Trigonal TiZr2S4Se2 from first principles

This crystal was derived from TiSn2S4Se2 (P-3m1; itself made from SnS2 by substitution) by replacing Sn by Zr.

Method
PBE+D3(BJ): plane-wave DFT (GPAW), gave the structure
HSEsol: hybrid DFT (VASP), at the PBE+D3(BJ) geometry
r2SCAN+rVV10: meta-GGA DFT (VASP), at the PBE+D3(BJ) geometry

Computing times, on virtual CPUs of a shared server
Method | k-points | One run
PBE+D3(BJ) (GPAW) | 11×11×2 | 3.1 min on 2 CPUs
r2SCAN+rVV10 (VASP) | 11×11×2 | not given
HSEsol (VASP) | 6×6×1 | not given
One run is the wall time to compute the 9-atom cell from scratch, at fixed geometry with those k-points, plus any analysis of its bands, orbitals and charges, which differs between methods.

The formation energy's elemental references include the S8 molecule.

Structure
The crystal is trigonal (P-3m1). Its primitive cell in POSCAR format:
TiZr2S4Se2
1.0
1.7914 -3.1029 0
1.7914 3.1029 0
0 0 17.2189
S Ti Se Zr
4 1 2 2
Direct
0.6667 0.3333 0.0776
0.3333 0.6667 0.2361
0.6667 0.3333 0.7639
0.3333 0.6667 0.9224
0 0 0
0.6667 0.3333 0.4187
0.3333 0.6667 0.5813
0 0 0.3205
0 0 0.6795

Zr has 3 S at 2.53 and 3 Se at 2.67 Å; Ti has 6 S at 2.46 Å.

Properties
Property | Method and value
Band gap (eV) | PBE+D3(BJ) gives 0.00, HSEsol gives 0.53, r2SCAN+rVV10 gives 0.12
Formation energy (eV/atom) | PBE+D3(BJ) gives −1.457
Volume per atom (Å³) | PBE+D3(BJ) gives 21.27

It has no band gap in PBE+D3(BJ).